Monoclinic Cd3Pb2Se4Te from first principles

This crystal was derived from Cd3Zn2Se4Te (Cm; itself made from CdSe by substitution) by replacing Zn by Pb.

VASP relaxed the cell in PBE, with PBE PAW potentials (Se, Cd, Te, Pb_d), a 450 eV cutoff, Gaussian smearing of 0.02 eV. That geometry also served for the hybrid HSE06@PBE (GPAW). A copy was also relaxed with the machine-learned potential PET-OMat-S.

Computing times, on virtual CPUs of a shared server
Method | k-points | One run
PBE (VASP) | 6×6×6 | not given
TPSS (VASP) | 6×6×6 | not given
HSE06@PBE (GPAW) | 3×3×3 | 9.3 min on 4 CPUs
PET-OMat-S | n/a | under 1 s on 1 CPU
One run is the wall time to compute the 10-atom cell from scratch, at fixed geometry with those k-points, plus any analysis of its bands, orbitals and charges, which differs between methods.

A machine-learned potential finds that this structure, once disturbed, distorts and gains at least 21 meV per atom. The HSE06@PBE k-mesh misses a band edge, which was reached by a step of 0.30 eV along the PBE bands. Spin-orbit coupling is left out of the properties listed below, though the crystal holds Pb and Te.

data_Cd3Pb2Se4Te
_symmetry_space_group_name_H-M 'Cm'
_symmetry_Int_Tables_number 8
_cell_length_a 15.02
_cell_length_b 4.465
_cell_length_c 12.26
_cell_angle_alpha 90
_cell_angle_beta 122.63
_cell_angle_gamma 90
loop_
_atom_site_label
_atom_site_fract_x
_atom_site_fract_y
_atom_site_fract_z
Pb1 0.3786 0 0.575
Pb2 0.6079 0 0.4003
Se1 0.8067 0 0.9552
Se2 0.1878 0 0.5864
Se3 0.3929 0 0.3167
Se4 0.6086 0 0.1382
Cd1 0.0078 0 0.0137
Cd2 0.209 0 0.8205
Cd3 0.802 0 0.1736
Te1 0.9987 0 0.7704

Property | PBE | HSE06@PBE | PET-OMat-S
Band gap (eV) | 1.07 | 1.59 | n/a
Formation energy (eV/atom) | −0.474 | n/a | −0.480
Volume per atom (Å³) | 34.62 | n/a | 34.80
Harmonic-mean electron mass (m_e) | 0.302 | n/a | n/a

In PBE the gap is indirect.

At 0 K, PET-OMat-S finds almost no stiffness against one strain.